Relaxed structures: ZrTeS4

In ZrTeS4, one S atom in 16 (site 1 of 4) was replaced by P, As or Br. All runs used one cell of 24 atoms, in which the atoms and the lattice relaxed.

ZrTeS4 (Pmn21), relaxed in rev-vdW-DF2 (VASP):
{"group": "Pmn2_1", "cell": {"a": 3.725, "b": 6.58, "c": 11.652}, "sites": [["S", "2a", 0, 0.0756, 0.3768], ["S", "2a", 0, 0.4053, 0.8718], ["S", "2a", 0, 0.7513, 0.6237], ["S", "2a", 0, 0.7645, 0.1282], ["Te", "2a", 0, 0.4161, 0.4999], ["Zr", "2a", 0, 0.0852, 0.0004]]}

ZrTeS4 (Pmn21), relaxed in r2SCAN+D3(BJ) (GPAW):
{"group": "Pmn2_1", "cell": {"a": 3.719, "b": 6.558, "c": 11.694}, "sites": [["S", "2a", 0, 0.0779, 0.3785], ["S", "2a", 0, 0.4077, 0.8745], ["S", "2a", 0, 0.7498, 0.6217], ["S", "2a", 0, 0.7624, 0.1258], ["Te", "2a", 0, 0.4162, 0.5003], ["Zr", "2a", 0, 0.085, 0]]}

P substituting for S (site 1 of 4) in ZrTeS4 (Pmn21), 1 in 16, relaxed in rev-vdW-DF2 (VASP):
24
Lattice="7.4416 0 0 3.7208 -6.5909 -0.0018 -3.7208 -0.0027 -11.5828" pbc="T T T"
Zr 3.721 -6.029 -11.554
Te -1.863 -2.744 -11.575
Te 1.863 -2.744 -11.575
S 1.847 -4.949 -10.131
S 5.594 -4.949 -10.131
S 0 -1.55 -10.073
S 3.721 -1.55 -10.096
P 7.442 -6.232 -7.385
S 1.896 -2.617 -7.282
S 5.546 -2.617 -7.282
S 3.721 -6.063 -7.189
Te 7.442 -4.128 -5.98
Te 3.721 -3.74 -5.857
Zr 1.805 -0.535 -5.663
Zr 5.636 -0.535 -5.663
S 0 -1.682 -4.373
S 1.803 -4.994 -4.298
S 5.638 -4.994 -4.298
S 3.721 -1.629 -4.303
S 3.721 -3.924 -1.502
S 7.442 -3.917 -1.479
S 1.871 -0.494 -1.426
S 5.571 -0.494 -1.426
Zr 3.721 -6.021 -0.021

P substituting for S (site 1 of 4) in ZrTeS4 (Pmn21), 1 in 16, relaxed in r2SCAN+D3(BJ) (GPAW):
24
Lattice="7.4611 0 0 3.7305 -6.5729 -0.0002 -3.7305 0.0001 -11.6455" pbc="T T T"
Zr 3.731 -6.008 -11.621
Te -1.868 -2.73 -11.636
Te 1.868 -2.73 -11.636
S 1.856 -4.918 -10.216
S 5.605 -4.918 -10.216
S 0 -1.555 -10.162
S 3.731 -1.559 -10.189
P 7.461 -6.18 -7.389
S 1.929 -2.633 -7.294
S 5.532 -2.633 -7.294
S 3.731 -6.046 -7.212
Te 7.461 -4.229 -5.879
Te 3.731 -3.605 -5.935
Zr 1.782 -0.52 -5.741
Zr 5.679 -0.52 -5.741
S 0 -1.675 -4.436
S 3.731 -1.628 -4.375
S 1.775 -5.003 -4.319
S 5.686 -5.003 -4.319
S 3.731 -3.893 -1.471
S 7.461 -3.882 -1.448
S 1.874 -0.501 -1.406
S 5.587 -0.501 -1.406
Zr 3.731 -6.002 -0.016

As substituting for S (site 1 of 4) in ZrTeS4 (Pmn21), 1 in 16, relaxed in rev-vdW-DF2 (VASP):
24
Lattice="7.4556 0 0 3.7278 -6.6005 0.0013 -3.7278 0.0024 -11.6407" pbc="T T T"
Zr 3.728 -6.034 -11.602
S 1.846 -4.944 -10.194
S 5.61 -4.944 -10.194
S 3.728 -1.55 -10.174
S 0 -1.548 -10.138
As 7.456 -6.32 -7.544
S 1.904 -2.597 -7.285
S 5.551 -2.597 -7.285
S 3.728 -6.069 -7.181
Te 7.456 -4.132 -6.033
Te 3.728 -3.736 -5.865
Zr 1.789 -0.536 -5.635
Zr 5.667 -0.536 -5.635
S 0 -1.699 -4.371
S 1.791 -4.986 -4.319
S 5.665 -4.986 -4.319
S 3.728 -1.616 -4.31
S 3.728 -3.931 -1.517
S 7.456 -3.925 -1.482
S 1.879 -0.487 -1.43
S 5.577 -0.487 -1.43
Zr 3.728 -6.027 -0.039
Te 1.862 -2.746 -0.007
Te 5.594 -2.746 -0.007

As substituting for S (site 1 of 4) in ZrTeS4 (Pmn21), 1 in 16, relaxed in r2SCAN+D3(BJ) (GPAW):
24
Lattice="7.459 0 0 3.7295 -6.5844 0.009 -3.7295 0.0159 -11.723" pbc="T T T"
Zr 3.729 -5.997 -11.694
S 1.855 -4.894 -10.297
S 5.604 -4.894 -10.297
S 3.729 -1.539 -10.282
S 0 -1.531 -10.248
As 7.459 -6.25 -7.546
S 1.933 -2.621 -7.304
S 5.526 -2.621 -7.304
S 3.729 -6.059 -7.207
Te 7.459 -4.211 -5.945
Te 3.729 -3.631 -5.941
Zr 1.776 -0.529 -5.718
Zr 5.683 -0.529 -5.718
S 0 -1.686 -4.439
S 3.729 -1.628 -4.379
S 1.761 -4.995 -4.348
S 5.698 -4.995 -4.348
S 3.729 -3.899 -1.481
S 7.459 -3.885 -1.454
S 1.875 -0.491 -1.415
S 5.584 -0.491 -1.415
Zr 3.729 -6.002 -0.024
Te 1.862 -2.73 -0.002
Te 5.597 -2.73 -0.002

Br substituting for S (site 1 of 4) in ZrTeS4 (Pmn21), 1 in 16, spin-polarized, relaxed in rev-vdW-DF2 (VASP):
24
Lattice="7.4506 0 0 3.7253 -6.603 -0.0134 -3.7253 -0.0233 -11.775" pbc="T T T"
S 1.862 -5.009 -10.372
S 5.588 -5.009 -10.372
S 0 -1.61 -10.304
S 3.725 -1.617 -10.322
Br 7.451 -6.124 -7.552
S 1.866 -2.641 -7.354
S 5.584 -2.641 -7.354
S 3.725 -6.098 -7.317
Te 3.725 -3.792 -5.902
Zr 1.798 -0.573 -5.842
Zr 5.653 -0.573 -5.842
Te 7.451 -3.734 -5.697
S 1.852 -5.049 -4.384
S 5.599 -5.049 -4.384
S 3.725 -1.642 -4.435
S 0 -1.639 -4.307
S 3.725 -3.957 -1.535
S 7.451 -3.957 -1.52
S 1.867 -0.53 -1.466
S 5.584 -0.53 -1.466
Zr 3.725 -6.068 -0.048
Zr 7.451 -6.074 -0.024
Te 1.864 -2.776 -0.037
Te 5.587 -2.776 -0.037

Br substituting for S (site 1 of 4) in ZrTeS4 (Pmn21), 1 in 16, spin-polarized, relaxed in r2SCAN+D3(BJ) (GPAW):
24
Lattice="7.4417 0 0 3.7208 -6.5826 -0.0161 -3.7208 -0.0278 -11.8102" pbc="T T T"
S 1.861 -4.993 -10.427
S 5.581 -4.993 -10.427
S 0 -1.627 -10.364
S 3.721 -1.634 -10.379
Br 7.442 -6.111 -7.568
S 3.721 -6.064 -7.315
S 1.87 -2.644 -7.345
S 5.571 -2.644 -7.345
Te 3.721 -3.772 -5.91
Zr 1.798 -0.562 -5.859
Zr 5.644 -0.562 -5.859
Te 7.442 -3.713 -5.727
S 3.721 -1.641 -4.466
S 1.846 -5.017 -4.425
S 5.596 -5.017 -4.425
S 0 -1.664 -4.351
S 3.721 -3.931 -1.51
S 7.442 -3.932 -1.499
S 1.863 -0.546 -1.45
S 5.578 -0.546 -1.45
Zr 3.721 -6.053 -0.052
Zr 7.442 -6.059 -0.033
Te 1.861 -2.771 -0.034
Te 5.58 -2.771 -0.034
